Relaxed structures: Sn2Sb2Te5

One point defect at a time was put into Sn2Sb2Te5: Sb vacancy (site 1 of 2); Sb vacancy (site 2 of 2). The perfect cell has 36 atoms. Its lattice was held, and the atoms relaxed.

A neutral Sb vacancy (site 1 of 2) in Sn2Sb2Te5 (Cm), 36-atom cell, relaxed in PBEsol (VASP):
35
Lattice="-6.8353 -6.1843 6.8685 6.8353 -6.1843 -6.8685 6.8495 -6.1843 6.8665" pbc="T T T"
Sb 8.244 -9.224 -2.854
Te 4.056 -6.184 -1.373
Te 6.824 -9.284 -0.038
Sn 6.756 -6.184 -0.01
Sn 6.917 -12.369 0.117
Sn 2.625 -6.184 1.155
Sn 9.52 -9.244 1.277
Sn 2.608 -12.369 1.385
Te 9.669 -12.369 1.428
Te 2.757 -9.269 1.378
Te 2.757 -3.1 1.378
Te 5.434 -6.184 2.692
Te 5.493 -12.369 2.816
Te -1.382 -9.239 2.825
Te -1.382 -3.13 2.825
Sb 5.548 -9.275 2.863
Sb -1.311 -6.184 2.876
Sb 8.348 -12.369 4.038
Sb 1.409 -9.329 4.014
Te 8.241 -15.455 4.116
Te 1.493 -12.369 4.123
Te 8.241 -9.282 4.116
Te 1.386 -6.184 4.122
Te 4.119 -16.029 5.433
Te 4.119 -8.708 5.433
Te -2.732 -6.184 5.478
Te 6.725 -12.369 6.762
Te -0.011 -9.269 6.831
Sn 6.653 -15.472 6.991
Sn 6.653 -9.266 6.991
Sn 2.684 -9.309 8.146
Te 2.783 -12.369 8.233
Sb -1.288 -9.278 9.731
Sb 1.475 -12.369 10.997
Te 0.062 -12.369 13.67

A neutral Sb vacancy (site 2 of 2) in Sn2Sb2Te5 (Cm), 36-atom cell, relaxed in PBEsol (VASP):
35
Lattice="-6.8353 -6.1843 6.8685 6.8353 -6.1843 -6.8685 6.8495 -6.1843 6.8665" pbc="T T T"
Sb 5.416 -6.184 -4.034
Sb 8.313 -9.273 -2.804
Te 3.99 -6.184 -1.442
Te 6.8 -9.279 -0.031
Sn 6.53 -6.184 -0.017
Sn 6.794 -12.369 0.17
Te 9.765 -12.369 1.027
Sn 2.762 -12.369 1.315
Sn 9.491 -9.341 1.318
Sn 2.643 -6.184 1.306
Te 2.75 -9.268 1.41
Te 2.75 -3.1 1.41
Sb -1.281 -6.184 2.647
Te 5.48 -12.369 2.8
Te -1.411 -9.271 2.821
Te 5.463 -6.184 2.828
Te -1.411 -3.098 2.821
Sb 5.646 -9.291 2.925
Te 8.268 -15.488 4.145
Te 1.346 -12.369 4.126
Sb 1.478 -9.28 4.064
Te 8.268 -9.25 4.145
Te 1.411 -6.184 4.106
Te 4.129 -14.954 5.448
Te 4.129 -9.783 5.448
Te -2.711 -6.184 5.476
Te 6.818 -12.369 6.831
Te -0.035 -9.274 6.838
Te 6.816 -6.184 6.852
Sn 6.729 -15.494 6.982
Sn 6.729 -9.243 6.982
Te 2.768 -12.369 8.249
Sn 2.656 -9.212 8.186
Sb -1.189 -9.262 9.794
Sb 1.503 -12.369 10.947
